Relaxed structures: Mg3CuO4

In Mg3CuO4, one Cu atom in 4 was replaced by Ga or Au. All runs used one cell of 32 atoms, in which the atoms and the lattice relaxed.

Ga substituting for Cu in Mg3CuO4 (Pm-3m), 1 in 4, relaxed in PBEsol (VASP):
{"group": "Im-3m", "cell": {"a": 8.427}, "sites": [["Cu", "6b", 0, 0, 0.5], ["Ga", "2a", 0, 0, 0], ["Mg", "24h", 0, 0.2511, 0.2511], ["O", "8c", 0.25, 0.25, 0.25], ["O", "12d", 0, 0.25, 0.5], ["O", "12e", 0, 0, 0.2372]]}

Au substituting for Cu in Mg3CuO4 (Pm-3m), 1 in 4, relaxed in PBEsol (VASP):
{"group": "Im-3m", "cell": {"a": 8.486}, "sites": [["Au", "2a", 0, 0, 0], ["Cu", "6b", 0, 0, 0.5], ["Mg", "24h", 0, 0.2529, 0.2529], ["O", "8c", 0.25, 0.25, 0.25], ["O", "12d", 0, 0.25, 0.5], ["O", "12e", 0, 0, 0.2646]]}
